Relaxed structures: Mn4PdNi

In Mn4PdNi, every Ni atom was replaced by Fe or Pt. Each began in the structure of Mn4PdNi, and the atoms and the lattice relaxed within its symmetry.

Mn4PdNi (Amm2), relaxed in PBEsol (VASP):
{"group": "Amm2", "cell": {"a": 3.952, "b": 2.531, "c": 13.235}, "sites": [["Mn", "2a", 0, 0, 0.4373], ["Mn", "2a", 0, 0, 0.7851], ["Mn", "2b", 0.5, 0, 0.2313], ["Mn", "2b", 0.5, 0, 0.8861], ["Ni", "2b", 0.5, 0, 0.5486], ["Pd", "2a", 0, 0, 0.1117]]}

Mn4PdPt (Amm2), held on the lattice of Mn4PdNi, spin-polarized, relaxed in PBEsol (VASP):
{"group": "Amm2", "cell": {"a": 3.953, "b": 2.531, "c": 13.234}, "sites": [["Mn", "2a", 0, 0, 0.2141], ["Mn", "2a", 0, 0, 0.5671], ["Mn", "2b", 0.5, 0, 0.1189], ["Mn", "2b", 0.5, 0, 0.7672], ["Pd", "2a", 0, 0, 0.879], ["Pt", "2b", 0.5, 0, 0.4537]]}
